Relaxed structures from a DFT study of interstitial Cl in MoSi2 (P6222)

They can include metastable forms and reference structures, such as a clean host or a free molecule. Learned potentials proposed many of the starting structures, and made any amorphous part.

A periodic cell (ClMo54Si108, atomic moments summing to 0.7 μB), relaxed in r2SCAN:
163
Lattice="0 0 13.1544 13.7519 0 0 6.876 11.9095 0" pbc="T T T"
Si 9.15 1.28 0.011
Si 9.164 6.637 -0.001
Mo 6.882 7.928 0.001
Si 16.049 10.598 0.002
Mo 13.76 11.901 0.003
Si 12.28 3.53 1.806
Mo 1.35 1.857 1.939
Si 3.484 0.625 2.146
Si 15.024 4.733 2.066
Si 8.046 0.639 2.203
Si 12.627 0.616 2.183
Mo 5.734 1.976 2.197
Mo 10.328 1.994 2.175
Si 3.436 3.314 2.168
Si 7.988 3.308 2.188
Si 5.755 4.616 2.184
Si 10.225 4.663 2.246
Mo 3.478 5.981 2.173
Mo 8.014 5.957 2.197
Mo 12.577 5.98 2.208
Si 5.72 7.3 2.191
Si 10.29 7.301 2.197
Si 14.875 7.322 2.193
Si 8.046 8.591 2.188
Si 12.621 8.597 2.185
Si 17.22 8.596 2.187
Mo 5.729 9.914 2.192
Mo 10.323 9.914 2.198
Mo 14.902 9.922 2.194
Si 8.025 11.236 2.177
Si 12.592 11.248 2.186
Si 17.173 11.261 2.202
Cl 13.73 2.941 3.276
Si 3.52 4.662 4.339
Si 1.118 0.623 4.398
Si 5.703 0.64 4.378
Si 10.266 0.622 4.436
Mo 3.423 1.996 4.406
Mo 8.017 1.975 4.384
Si 5.761 3.309 4.391
Si 10.317 3.314 4.412
Si 7.995 4.615 4.396
Mo 5.736 5.957 4.385
Mo 10.271 5.981 4.409
Mo 14.926 5.977 4.372
Si 8.03 7.301 4.39
Si 12.627 7.323 4.386
Si 17.212 7.3 4.383
Si 5.704 8.59 4.392
Si 10.282 8.597 4.393
Si 14.88 8.596 4.394
Mo 8.021 9.915 4.389
Mo 12.599 9.922 4.387
Mo 17.178 9.912 4.382
Si 14.909 11.247 4.395
Si 19.477 11.233 4.406
Si 10.328 11.263 4.378
Si 12.483 4.739 4.518
Mo 12.4 1.849 4.647
Si 15.207 3.516 4.75
Si 4.598 1.281 6.57
Si 9.152 1.272 6.597
Si 13.738 1.254 6.626
Si 6.872 2.661 6.586
Mo 4.589 3.968 6.583
Mo 9.136 3.97 6.599
Mo 13.723 3.99 6.63
Si 6.87 5.267 6.586
Si 11.409 5.296 6.63
Si 16.057 5.286 6.591
Si 4.586 6.637 6.582
Si 9.144 6.646 6.591
Si 13.74 6.635 6.59
Mo 6.868 7.928 6.578
Mo 11.456 7.94 6.58
Mo 16.039 7.924 6.58
Si 9.159 9.231 6.585
Si 13.746 9.237 6.583
Si 18.325 9.235 6.595
Si 6.865 10.582 6.59
Si 11.452 10.599 6.579
Si 16.04 10.59 6.595
Mo 9.168 11.89 6.596
Mo 13.741 11.9 6.576
Si 2.361 2.582 6.709
Si 11.387 2.688 6.664
Mo 18.3 11.816 6.662
Si 3.469 0.626 8.774
Si 8.028 0.633 8.775
Si 12.619 0.616 8.779
Mo 1.146 1.965 8.79
Mo 5.733 1.97 8.769
Mo 10.29 1.974 8.791
Si 3.44 3.325 8.794
Si 7.989 3.305 8.779
Si 12.571 3.311 8.796
Si 5.753 4.612 8.768
Si 10.309 4.617 8.783
Si 14.922 4.618 8.768
Mo 3.442 5.946 8.772
Mo 8.015 5.945 8.777
Mo 12.587 5.954 8.788
Si 5.708 7.28 8.775
Si 10.29 7.284 8.778
Si 14.872 7.287 8.772
Si 8.032 8.572 8.772
Si 12.621 8.579 8.772
Si 17.21 8.575 8.773
Mo 5.738 9.888 8.794
Mo 10.316 9.908 8.77
Mo 14.885 9.91 8.776
Si 7.997 11.232 8.777
Si 12.588 11.242 8.768
Si 17.146 11.229 8.79
Mo 3.459 1.974 10.943
Mo 12.603 1.964 10.943
Si 10.309 3.326 10.938
Si 14.932 3.311 10.936
Mo 14.915 5.956 10.946
Mo 8.013 9.889 10.944
Si 10.355 11.23 10.944
Si 1.13 0.617 10.955
Si 5.721 0.633 10.959
Si 10.279 0.626 10.959
Mo 8.017 1.969 10.966
Si 5.761 3.306 10.954
Si 3.44 4.617 10.951
Si 7.996 4.612 10.966
Si 12.581 4.618 10.965
Mo 5.734 5.945 10.959
Mo 10.307 5.947 10.962
Si 8.042 7.281 10.96
Si 12.63 7.287 10.961
Si 17.212 7.283 10.956
Si 5.717 8.572 10.963
Si 10.291 8.576 10.961
Si 14.881 8.579 10.962
Mo 12.616 9.91 10.959
Mo 17.185 9.908 10.965
Si 14.914 11.242 10.966
Si 19.506 11.232 10.958
Si 11.383 2.574 13.019
Si 4.598 1.274 13.138
Si 13.764 1.256 13.11
Si 2.364 2.688 13.071
Si 6.878 2.661 13.148
Mo 4.615 3.97 13.134
Mo 13.782 3.993 13.099
Si 6.881 5.267 13.149
Si 11.446 5.291 13.14
Si 16.093 5.295 13.105
Si 4.606 6.646 13.144
Si 13.763 6.636 13.144
Si 9.178 9.235 13.141
Si 18.343 9.23 13.149
Si 6.885 10.583 13.146
Si 11.462 10.592 13.14
Mo 9.201 11.818 13.073
Mo 18.334 11.889 13.135
Mo 9.163 3.969 13.151
Mo 11.463 7.924 13.152
Mo 16.047 7.94 13.152
Si 13.756 9.238 13.151

A periodic cell (ClMo24Si48, atomic moments summing to 0.8 μB), relaxed in r2SCAN:
73
Lattice="0 -7.9397 -6.5772 0 -7.9397 6.5772 -9.1679 0 -6.5772" pbc="T T T"
Si -7.974 -8.647 -10.934
Si -6.159 -8.385 -8.752
Mo -5.744 -6.007 -8.799
Si -7.997 -4.649 -8.753
Mo -8.172 -9.924 -8.656
Si -8.224 -7.277 -8.731
Si -6.902 -2.778 -6.72
Si -9.164 -14.583 -6.553
Si -4.551 -6.639 -6.587
Si -6.878 -5.314 -6.56
Mo -9.142 -4.021 -6.552
Si -6.915 -13.297 -6.52
Mo -4.562 -11.957 -6.49
Si -4.55 -9.22 -6.53
Mo -6.893 -7.947 -6.514
Mo -2.253 -7.893 -6.485
Si -9.14 -1.295 -6.545
Si -6.954 -10.516 -6.412
Mo -5.719 -1.992 -4.818
Si -3.424 -3.304 -4.457
Si -5.68 -15.272 -4.426
Si -5.756 -12.597 -4.378
Mo -5.729 -9.933 -4.36
Mo -1.12 -9.944 -4.366
Si -8.07 -8.596 -4.36
Si -3.452 -8.577 -4.372
Si -5.695 -7.277 -4.387
Si -1.107 -7.295 -4.357
Mo -8.038 -5.987 -4.388
Mo -3.442 -5.925 -4.359
Si -5.725 -4.603 -4.426
Si -1.187 -4.628 -4.364
Si -7.963 -3.306 -4.402
Mo -8.031 -13.92 -4.342
Si -8.031 -11.311 -4.347
Si -3.408 -11.285 -4.346
Cl -5.18 -2.202 -2.672
Si -8.222 -4.669 -2.274
Si -3.449 -15.303 -2.184
Mo -1.162 -13.931 -2.191
Si -3.397 -12.615 -2.192
Si -5.747 -11.293 -2.228
Si -1.219 -11.277 -2.167
Mo -8.021 -9.945 -2.208
Mo -3.432 -9.931 -2.217
Si -5.722 -8.59 -2.219
Si -1.183 -8.61 -2.179
Si -8.051 -7.291 -2.189
Si -3.468 -7.273 -2.2
Mo -5.727 -5.963 -2.224
Mo -1.171 -5.954 -2.182
Si -3.401 -4.575 -2.17
Si -1.098 -3.339 -2.164
Mo -3.124 -1.988 -1.957
Si -6.237 -3.693 -1.699
Mo -4.576 -11.984 -0.096
Si -4.543 -9.181 -0.138
Si -2.3 -13.242 0.021
Mo -0.016 -11.964 0.043
Si -2.298 -10.645 -0.012
Si -0.078 -9.222 0.037
Mo -6.876 -7.902 -0.047
Mo -2.302 -7.929 -0.006
Si -4.567 -6.62 0
Si -0.024 -6.632 0.039
Si -2.302 -5.299 0.013
Si -2.201 -2.744 0.119
Mo -1.159 -9.94 2.164
Si -3.426 -8.652 2.175
Si -1.163 -7.317 2.213
Mo -3.415 -5.979 2.211
Si -1.149 -4.647 2.201
Si -1.064 -8.589 4.429

A periodic cell (ClMo24Si48, charge +1), relaxed in HSE06:
73
Lattice="0 -7.9397 -6.5772 0 -7.9397 6.5772 -9.1679 0 -6.5772" pbc="T T T"
Si -8.344 -8.357 -11.319
Cl -6.933 -9.062 -9.885
Mo -5.744 -5.973 -8.798
Si -8.016 -4.607 -8.764
Si -8.165 -7.194 -8.635
Mo -8.252 -10.064 -8.481
Si -5.497 -8.388 -8.43
Si -6.904 -13.235 -6.57
Mo -2.315 -7.964 -6.56
Si -4.59 -6.626 -6.568
Si -6.909 -5.295 -6.568
Mo -4.591 -4.076 -6.64
Si -6.887 -2.711 -6.621
Mo -4.606 -11.915 -6.54
Si -6.907 -10.659 -6.515
Si -4.572 -9.323 -6.45
Mo -6.922 -7.922 -6.511
Mo -5.548 -2.113 -4.646
Si -5.646 -15.143 -4.492
Si -5.782 -12.55 -4.367
Si -8.048 -11.276 -4.373
Si -3.428 -11.275 -4.362
Mo -5.758 -9.939 -4.359
Mo -1.124 -9.92 -4.378
Si -3.479 -8.596 -4.354
Si -5.737 -7.291 -4.379
Mo -8.073 -5.961 -4.371
Mo -3.473 -5.972 -4.366
Si -5.763 -4.648 -4.381
Si -1.201 -4.642 -4.357
Si -8.038 -3.358 -4.395
Si -3.436 -3.351 -4.424
Mo -8.061 -13.9 -4.339
Si -8.075 -8.604 -4.35
Si -1.259 -7.253 -4.311
Si -3.399 -15.196 -2.237
Mo -1.176 -13.918 -2.2
Si -3.429 -12.585 -2.196
Si -5.768 -11.279 -2.184
Mo -8.052 -9.94 -2.205
Mo -3.446 -9.943 -2.204
Si -5.725 -8.602 -2.214
Si -1.151 -8.603 -2.16
Si -8.08 -7.296 -2.183
Si -3.48 -7.295 -2.18
Mo -5.742 -5.962 -2.193
Mo -1.209 -5.934 -2.158
Si -8.032 -4.651 -2.17
Si -3.469 -4.617 -2.183
Si -5.782 -3.35 -2.162
Si -1.225 -3.331 -2.196
Mo -3.518 -1.979 -2.171
Si -1.211 -11.301 -2.127
Si -4.552 -9.225 -0.083
Mo -6.878 -7.927 -0.054
Si -0.09 -1.399 -0.118
Si -0.034 -14.557 -0.001
Si -2.324 -13.232 0.011
Si -2.316 -10.654 0.013
Mo -2.318 -7.934 0.01
Si -4.569 -6.626 -0.029
Si -0.058 -6.621 0.048
Si -2.326 -5.256 0.008
Mo -0.026 -3.968 -0.018
Si -2.315 -2.685 0.014
Mo -0.05 -12.017 0.089
Si -0.098 -9.22 0.094
Mo -1.196 -9.941 2.216
Si -3.484 -8.603 2.184
Si -1.173 -7.294 2.197
Mo -3.435 -5.938 2.176
Si -1.169 -4.619 2.208
Si -1.161 -8.594 4.369

A periodic cell (ClMo24Si48, net moment 1 μB), relaxed in HSE06:
73
Lattice="0 -7.9397 -6.5772 0 -7.9397 6.5772 -9.1679 0 -6.5772" pbc="T T T"
Si -8.359 -8.392 -11.33
Cl -6.927 -9.012 -9.875
Mo -5.736 -5.972 -8.793
Si -8.012 -4.612 -8.768
Si -8.158 -7.198 -8.641
Mo -8.252 -10.067 -8.486
Si -5.469 -8.412 -8.405
Si -6.908 -13.237 -6.573
Mo -2.316 -7.943 -6.562
Si -4.586 -6.625 -6.566
Si -6.906 -5.296 -6.566
Mo -4.587 -4.078 -6.64
Si -6.885 -2.708 -6.618
Mo -4.609 -11.916 -6.541
Si -6.908 -10.651 -6.522
Mo -6.926 -7.922 -6.508
Si -4.558 -9.322 -6.44
Mo -5.562 -2.123 -4.646
Si -5.654 -15.143 -4.486
Si -5.785 -12.555 -4.366
Si -8.047 -11.282 -4.377
Si -3.43 -11.273 -4.363
Mo -5.758 -9.943 -4.356
Mo -1.149 -9.923 -4.402
Si -8.075 -8.601 -4.35
Si -3.481 -8.591 -4.351
Si -5.74 -7.288 -4.379
Mo -8.071 -5.962 -4.373
Mo -3.477 -5.97 -4.358
Si -5.761 -4.643 -4.38
Si -1.205 -4.642 -4.357
Si -8.031 -3.343 -4.391
Si -3.439 -3.344 -4.418
Mo -8.067 -13.905 -4.342
Si -1.258 -7.257 -4.324
Si -3.399 -15.193 -2.229
Mo -1.171 -13.915 -2.203
Si -3.425 -12.584 -2.197
Si -5.768 -11.284 -2.183
Mo -8.053 -9.943 -2.211
Mo -3.444 -9.939 -2.199
Si -5.727 -8.599 -2.212
Si -1.155 -8.609 -2.163
Si -8.079 -7.292 -2.182
Si -3.482 -7.294 -2.178
Mo -5.747 -5.965 -2.192
Mo -1.212 -5.938 -2.162
Si -8.036 -4.643 -2.17
Si -3.47 -4.617 -2.186
Si -5.789 -3.336 -2.17
Si -1.222 -3.331 -2.195
Mo -3.49 -1.981 -2.157
Si -1.206 -11.293 -2.137
Si -4.555 -9.226 -0.076
Mo -6.874 -7.925 -0.051
Si -0.098 -1.397 -0.126
Si -0.037 -14.562 0.005
Si -2.324 -13.238 0.008
Si -2.315 -10.66 0.013
Mo -2.322 -7.937 0.01
Si -4.572 -6.627 -0.026
Si -0.056 -6.623 0.043
Si -2.327 -5.26 0.008
Mo -0.022 -3.975 -0.02
Si -2.313 -2.692 0.012
Mo -0.053 -12.022 0.09
Si -0.099 -9.221 0.09
Mo -1.196 -9.941 2.212
Si -3.487 -8.605 2.189
Si -1.172 -7.294 2.193
Mo -3.434 -5.939 2.177
Si -1.169 -4.617 2.208
Si -1.16 -8.589 4.365

A periodic cell (ClMo24Si48, charge -1), relaxed in HSE06:
73
Lattice="0 -7.9397 -6.5772 0 -7.9397 6.5772 -9.1679 0 -6.5772" pbc="T T T"
Si -8.121 -8.678 -10.994
Si -7.854 -7.298 -8.87
Si -5.689 -8.616 -8.76
Mo -5.74 -5.959 -8.795
Si -8.012 -4.666 -8.796
Mo -7.862 -9.974 -8.588
Si -9.163 -1.232 -6.761
Mo -2.317 -7.88 -6.721
Si -6.868 -13.267 -6.559
Si -4.59 -9.23 -6.618
Si -9.146 -6.582 -6.552
Si -4.597 -6.629 -6.583
Si -6.907 -5.304 -6.573
Si -6.946 -2.733 -6.557
Mo -9.161 -11.946 -6.503
Si -6.798 -10.679 -6.541
Mo -6.875 -7.896 -6.54
Mo -4.641 -4.052 -6.509
Si -9.104 -9.361 -6.428
Mo -1.204 -9.94 -4.888
Si -3.466 -11.234 -4.45
Si -3.465 -8.639 -4.499
Si -1.178 -7.351 -4.453
Si -5.757 -15.243 -4.401
Mo -8.023 -13.908 -4.399
Si -5.726 -12.576 -4.383
Si -7.986 -11.291 -4.377
Mo -5.72 -9.948 -4.443
Si -8.034 -8.559 -4.37
Si -5.7 -7.311 -4.385
Mo -3.454 -6.016 -4.387
Mo -8.046 -5.945 -4.357
Si -1.209 -4.674 -4.41
Si -5.809 -4.639 -4.381
Si -3.452 -3.367 -4.404
Mo -5.799 -2.001 -4.398
Si -8.167 -3.236 -4.336
Cl -1.736 -9.786 -2.743
Mo -1.182 -6.005 -2.269
Si -1.183 -3.365 -2.261
Si -3.512 -15.204 -2.225
Mo -1.146 -13.846 -2.247
Si -3.447 -12.516 -2.215
Si -5.83 -11.289 -2.163
Mo -8.041 -9.935 -2.247
Si -5.799 -8.616 -2.183
Si -3.484 -7.384 -2.205
Si -8.067 -7.285 -2.202
Mo -5.724 -6.001 -2.212
Si -7.832 -4.656 -2.181
Si -3.438 -4.687 -2.231
Si -5.71 -3.339 -2.198
Mo -3.479 -2.017 -2.248
Si -0.709 -11.474 -2.142
Mo -3.774 -9.961 -1.977
Si -0.692 -8.287 -1.747
Si -2.349 -2.785 -0.19
Mo -0.028 -4.063 -0.121
Si -0.016 -14.567 0.001
Si -2.342 -13.244 -0.041
Si -2.341 -10.658 0.014
Mo -6.925 -7.921 -0.001
Si -4.59 -6.651 -0.016
Si -2.323 -5.34 -0.028
Mo -4.587 -4.037 -0.033
Si -4.707 -9.208 0.087
Mo -2.332 -7.924 0.061
Si -1.198 -4.595 2.122
Mo -1.172 -9.943 2.193
Si -3.492 -8.601 2.203
Si -1.141 -7.268 2.17
Mo -3.48 -5.966 2.19
Si -1.152 -8.584 4.317

A periodic cell (ClMo24Si48, charge +1), relaxed in DD-RSH-CAM:
73
Lattice="0 -7.9397 -6.5772 0 -7.9397 6.5772 -9.1679 0 -6.5772" pbc="T T T"
Si -8.347 -8.359 -11.319
Cl -6.933 -9.059 -9.886
Mo -5.745 -5.972 -8.797
Si -8.017 -4.607 -8.764
Si -8.162 -7.194 -8.637
Mo -8.252 -10.065 -8.485
Si -5.495 -8.392 -8.431
Si -6.904 -13.237 -6.57
Mo -2.314 -7.963 -6.559
Si -4.591 -6.627 -6.57
Si -6.91 -5.296 -6.569
Mo -4.592 -4.072 -6.636
Si -6.888 -2.708 -6.62
Mo -4.607 -11.917 -6.539
Si -6.906 -10.657 -6.517
Si -4.571 -9.324 -6.451
Mo -6.923 -7.924 -6.509
Mo -5.547 -2.114 -4.643
Si -5.649 -15.142 -4.49
Si -5.781 -12.551 -4.366
Si -8.049 -11.275 -4.373
Si -3.429 -11.274 -4.362
Mo -5.759 -9.939 -4.36
Mo -1.127 -9.921 -4.378
Si -8.073 -8.604 -4.35
Si -3.478 -8.597 -4.354
Si -5.739 -7.291 -4.379
Mo -8.073 -5.962 -4.372
Mo -3.473 -5.972 -4.369
Si -5.763 -4.648 -4.38
Si -1.199 -4.642 -4.357
Si -8.039 -3.356 -4.393
Si -3.434 -3.35 -4.421
Mo -8.061 -13.897 -4.342
Si -1.261 -7.251 -4.311
Si -3.397 -15.194 -2.236
Mo -1.175 -13.918 -2.2
Si -3.431 -12.586 -2.196
Si -5.767 -11.278 -2.184
Mo -8.052 -9.94 -2.207
Mo -3.446 -9.943 -2.204
Si -5.726 -8.603 -2.214
Si -1.152 -8.605 -2.159
Si -8.079 -7.295 -2.183
Si -3.479 -7.294 -2.181
Mo -5.742 -5.963 -2.194
Mo -1.209 -5.933 -2.158
Si -8.033 -4.652 -2.17
Si -3.47 -4.619 -2.183
Si -5.781 -3.349 -2.163
Si -1.223 -3.33 -2.195
Mo -3.513 -1.979 -2.171
Si -1.213 -11.301 -2.128
Si -4.553 -9.226 -0.082
Mo -6.878 -7.929 -0.055
Si -0.091 -1.401 -0.119
Si -0.033 -14.558 0
Si -2.324 -13.232 0.01
Si -2.316 -10.651 0.014
Mo -2.318 -7.934 0.011
Si -4.569 -6.625 -0.029
Si -0.057 -6.62 0.047
Si -2.327 -5.258 0.008
Mo -0.025 -3.969 -0.016
Si -2.314 -2.685 0.014
Mo -0.05 -12.013 0.088
Si -0.098 -9.22 0.094
Mo -1.195 -9.942 2.214
Si -3.483 -8.605 2.184
Si -1.174 -7.294 2.197
Mo -3.435 -5.938 2.176
Si -1.168 -4.62 2.208
Si -1.162 -8.595 4.369

A periodic cell (ClMo24Si48, net moment 1 μB), relaxed in DD-RSH-CAM:
73
Lattice="0 -7.9397 -6.5772 0 -7.9397 6.5772 -9.1679 0 -6.5772" pbc="T T T"
Si -8.361 -8.392 -11.329
Cl -6.926 -9.013 -9.875
Mo -5.737 -5.971 -8.793
Si -8.013 -4.613 -8.768
Si -8.157 -7.196 -8.641
Mo -8.252 -10.067 -8.489
Si -5.468 -8.414 -8.406
Si -6.908 -13.238 -6.574
Mo -2.315 -7.943 -6.559
Si -4.586 -6.626 -6.568
Si -6.907 -5.297 -6.567
Mo -4.588 -4.075 -6.635
Si -6.886 -2.706 -6.618
Mo -4.609 -11.916 -6.54
Si -6.907 -10.649 -6.523
Mo -6.926 -7.923 -6.507
Si -4.557 -9.324 -6.44
Mo -5.563 -2.124 -4.644
Si -5.656 -15.141 -4.486
Si -5.784 -12.555 -4.366
Si -8.049 -11.281 -4.377
Si -3.431 -11.273 -4.363
Mo -5.759 -9.944 -4.357
Mo -1.15 -9.924 -4.401
Si -8.073 -8.602 -4.351
Si -3.479 -8.592 -4.35
Si -5.741 -7.288 -4.379
Mo -8.071 -5.963 -4.373
Mo -3.478 -5.969 -4.362
Si -5.761 -4.644 -4.379
Si -1.204 -4.641 -4.357
Si -8.032 -3.342 -4.389
Si -3.438 -3.344 -4.415
Mo -8.068 -13.902 -4.344
Si -1.26 -7.254 -4.323
Si -3.397 -15.191 -2.228
Mo -1.17 -13.915 -2.202
Si -3.427 -12.585 -2.196
Si -5.767 -11.283 -2.183
Mo -8.052 -9.943 -2.213
Mo -3.445 -9.939 -2.2
Si -5.729 -8.601 -2.212
Si -1.156 -8.61 -2.162
Si -8.077 -7.292 -2.181
Si -3.482 -7.293 -2.178
Mo -5.747 -5.966 -2.194
Mo -1.212 -5.937 -2.162
Si -8.036 -4.644 -2.17
Si -3.471 -4.618 -2.185
Si -5.787 -3.336 -2.171
Si -1.22 -3.33 -2.195
Mo -3.488 -1.981 -2.157
Si -1.207 -11.293 -2.139
Si -4.556 -9.227 -0.076
Si -0.099 -1.399 -0.128
Si -0.036 -14.562 0.005
Si -2.324 -13.238 0.008
Si -2.315 -10.658 0.013
Mo -6.873 -7.927 -0.05
Mo -2.322 -7.937 0.011
Si -4.571 -6.626 -0.027
Si -0.056 -6.622 0.043
Si -2.327 -5.261 0.008
Mo -0.021 -3.975 -0.018
Si -2.312 -2.691 0.012
Mo -0.052 -12.018 0.089
Si -0.098 -9.221 0.089
Mo -1.195 -9.942 2.21
Si -3.486 -8.606 2.189
Si -1.173 -7.293 2.194
Mo -3.435 -5.939 2.176
Si -1.167 -4.618 2.208
Si -1.161 -8.59 4.365

A periodic cell (ClMo24Si48, charge -1), relaxed in DD-RSH-CAM:
73
Lattice="0 -7.9397 -6.5772 0 -7.9397 6.5772 -9.1679 0 -6.5772" pbc="T T T"
Si -8.12 -8.677 -10.993
Si -7.848 -7.292 -8.872
Si -5.688 -8.616 -8.76
Mo -5.735 -5.958 -8.794
Si -8.012 -4.664 -8.796
Mo -7.866 -9.972 -8.6
Si -9.165 -1.236 -6.757
Mo -2.316 -7.879 -6.716
Si -6.869 -13.268 -6.558
Si -4.59 -9.235 -6.616
Si -9.146 -6.585 -6.554
Si -4.596 -6.632 -6.584
Si -6.907 -5.302 -6.574
Si -6.944 -2.731 -6.557
Mo -9.16 -11.948 -6.505
Si -6.801 -10.675 -6.544
Mo -6.874 -7.901 -6.543
Mo -4.639 -4.052 -6.512
Si -9.104 -9.364 -6.429
Mo -1.197 -9.94 -4.87
Si -3.466 -8.638 -4.494
Si -1.178 -7.347 -4.45
Si -5.759 -15.243 -4.401
Mo -8.026 -13.903 -4.4
Si -5.727 -12.575 -4.384
Si -7.989 -11.289 -4.377
Si -3.466 -11.232 -4.447
Mo -5.726 -9.947 -4.441
Si -8.034 -8.561 -4.369
Si -5.704 -7.311 -4.387
Mo -3.459 -6.013 -4.387
Mo -8.048 -5.949 -4.358
Si -1.21 -4.672 -4.41
Si -5.808 -4.638 -4.382
Si -3.454 -3.364 -4.405
Mo -5.796 -2 -4.396
Si -8.164 -3.242 -4.341
Cl -1.737 -9.777 -2.737
Mo -1.182 -5.998 -2.265
Si -1.18 -3.361 -2.259
Si -3.507 -15.204 -2.225
Mo -1.143 -13.857 -2.241
Si -3.446 -12.518 -2.216
Si -0.72 -11.479 -2.152
Si -5.831 -11.29 -2.165
Mo -8.041 -9.933 -2.246
Si -5.799 -8.615 -2.186
Si -3.483 -7.38 -2.203
Si -8.066 -7.287 -2.2
Mo -5.722 -6 -2.211
Si -7.835 -4.659 -2.18
Si -3.437 -4.684 -2.23
Si -5.711 -3.337 -2.199
Mo -3.479 -2.019 -2.249
Mo -3.776 -9.96 -1.987
Si -0.684 -8.28 -1.745
Si -2.347 -2.78 -0.184
Mo -0.029 -4.066 -0.12
Si -0.014 -14.569 0.003
Si -2.343 -13.242 -0.04
Si -2.34 -10.657 0.01
Mo -6.922 -7.928 -0.002
Si -4.589 -6.653 -0.016
Si -2.324 -5.34 -0.028
Mo -4.588 -4.037 -0.034
Si -4.702 -9.212 0.085
Mo -2.331 -7.925 0.06
Si -1.199 -4.6 2.122
Mo -1.173 -9.944 2.189
Si -3.489 -8.602 2.202
Si -1.144 -7.27 2.17
Mo -3.484 -5.966 2.187
Si -1.155 -8.587 4.319

A periodic cell (ClMo24Si48, charge -1), relaxed in HSE06:
73
Lattice="0 -7.9397 -6.5772 0 -7.9397 6.5772 -9.1679 0 -6.5772" pbc="T T T"
Si -8.465 -8.291 -11.404
Mo -5.707 -6.02 -8.775
Si -8.002 -7.343 -8.693
Si -7.949 -4.674 -8.743
Si -5.704 -8.642 -8.646
Mo -7.967 -9.948 -8.26
Si -6.854 -13.281 -6.552
Mo -2.285 -7.899 -6.611
Si -9.133 -6.624 -6.576
Si -4.56 -6.626 -6.58
Mo -9.167 -4.008 -6.644
Si -6.804 -2.726 -6.596
Si -4.585 -9.227 -6.535
Si -6.835 -5.306 -6.537
Mo -9.133 -12.006 -6.441
Si -6.798 -10.727 -6.39
Mo -6.849 -7.876 -6.424
Mo -1.311 -9.968 -4.566
Mo -5.398 -2.023 -4.606
Si -5.689 -15.329 -4.371
Si -3.462 -11.284 -4.377
Si -3.477 -8.618 -4.391
Si -5.666 -7.264 -4.351
Mo -3.43 -5.953 -4.373
Si -1.146 -4.668 -4.35
Si -5.719 -4.576 -4.36
Si -8.47 -3.525 -4.434
Si -3.342 -3.35 -4.409
Mo -7.984 -13.947 -4.306
Si -5.72 -12.629 -4.348
Si -7.992 -11.3 -4.316
Mo -5.688 -9.955 -4.337
Si -8.01 -8.59 -4.316
Si -1.313 -7.304 -4.288
Mo -8.033 -5.901 -4.327
Cl -7.43 -1.846 -3.823
Si -3.479 -15.252 -2.194
Mo -1.137 -13.894 -2.223
Si -3.345 -12.58 -2.199
Si -5.729 -11.313 -2.175
Si -1.004 -11.175 -2.238
Mo -8 -9.949 -2.198
Mo -3.37 -9.934 -2.186
Si -1.053 -8.675 -2.151
Si -5.671 -8.6 -2.203
Si -8.04 -7.274 -2.172
Si -3.426 -7.301 -2.18
Mo -5.693 -5.964 -2.196
Mo -1.154 -5.973 -2.18
Si -3.431 -4.639 -2.193
Si -1.192 -3.355 -2.2
Si -7.961 -4.596 -2.113
Si -5.705 -3.296 -2.118
Mo -3.45 -2.01 -2.145
Si -0.071 -1.415 -0.152
Mo -4.52 -11.989 -0.069
Si -4.478 -9.21 -0.097
Mo -6.833 -7.927 -0.061
Si -0.003 -14.518 -0.025
Si -2.265 -13.245 -0.008
Si -2.208 -10.673 -0.014
Mo -2.247 -7.919 0.013
Si -4.561 -6.652 0.012
Si -2.312 -5.325 -0.027
Mo -4.571 -4.035 0.033
Si -2.35 -2.735 -0.041
Si -0.02 -9.17 0.178
Mo -1.131 -9.934 2.242
Si -3.369 -8.611 2.188
Si -1.115 -7.279 2.198
Mo -3.445 -5.995 2.193
Si -1.337 -4.646 2.183
Si -1.126 -8.557 4.373
